Relaxed structures: Sb2Te3

One point defect at a time was put into a sheet of Sb2Te3: Sb vacancy; Te-on-Sb antisite. The perfect cell has 35 atoms. Its lattice was held, and the atoms relaxed.

A neutral Sb vacancy in a sheet of Sb2Te3, 35-atom cell, relaxed in PBE (VASP):
34
Lattice="-10.779 3.7339 0 2.1558 -11.2018 0 0 0 20.3512" pbc="T T F"
Te -2.234 -8.711 6.514
Te 0 -4.979 6.541
Te -8.704 -4.939 6.515
Te -4.237 -4.928 6.515
Te -6.43 -1.313 6.514
Te -2.115 -1.178 6.514
Te -8.617 2.399 6.515
Sb 0.066 -9.887 8.147
Sb -2.224 -6.173 8.141
Sb -8.633 -2.573 8.141
Sb -4.284 -2.581 8.147
Sb 0.078 -2.455 8.141
Sb -6.561 1.267 8.147
Te 0.021 -7.454 10.228
Te -8.554 -7.408 10.187
Te -4.397 -7.438 10.187
Te -6.45 -3.823 10.187
Te -2.154 -3.76 10.228
Te -8.646 0.012 10.228
Te -4.312 0 10.23
Sb -2.294 -8.693 12.041
Sb -6.415 -1.374 12.041
Sb -2.07 -1.135 12.041
Sb -8.648 -4.977 12.211
Sb -4.298 -4.958 12.211
Sb 0 -4.979 12.222
Sb -8.612 2.467 12.211
Te -0.048 -9.951 13.824
Te -4.282 -2.451 13.824
Te -6.449 1.2 13.824
Te -2.153 -6.251 13.877
Te -6.467 -6.223 13.9
Te -8.601 -2.473 13.877
Te -0.025 -2.478 13.877

A neutral Te-on-Sb antisite in a sheet of Sb2Te3, 35-atom cell, spin-polarized, relaxed in PBE (VASP):
35
Lattice="-10.779 3.7339 0 2.1558 -11.2018 0 0 0 20.3512" pbc="T T F"
Te 0 -4.979 6.446
Te -2.163 -8.707 6.466
Te -8.644 -4.971 6.501
Te -4.294 -4.964 6.501
Te -6.468 -1.254 6.466
Te -2.147 -1.241 6.466
Te -8.619 2.467 6.501
Sb -0.019 -9.955 8.172
Te -6.467 -6.223 8.244
Sb -2.136 -6.224 8.168
Sb -8.632 -2.472 8.168
Sb -4.3 -2.474 8.172
Sb -0.01 -2.506 8.168
Sb -6.46 1.227 8.172
Te -4.297 -7.472 10.152
Te 0 -7.467 10.177
Te -6.471 -3.72 10.152
Te -2.156 -3.734 10.177
Te -8.624 0 10.177
Te -4.312 0 10.192
Te -0.011 -0.01 10.152
Sb -2.157 -8.707 12.179
Sb -8.626 -4.978 12.185
Sb -4.31 -4.977 12.185
Sb 0 -4.979 12.168
Sb -6.472 -1.249 12.179
Sb -2.15 -1.246 12.179
Sb -8.623 2.487 12.185
Te 0.012 -9.963 13.868
Te -6.467 -6.223 13.878
Te -2.169 -6.209 13.871
Te -8.629 -2.508 13.871
Te -4.323 -2.496 13.868
Te 0.019 -2.485 13.871
Te -6.468 1.258 13.868
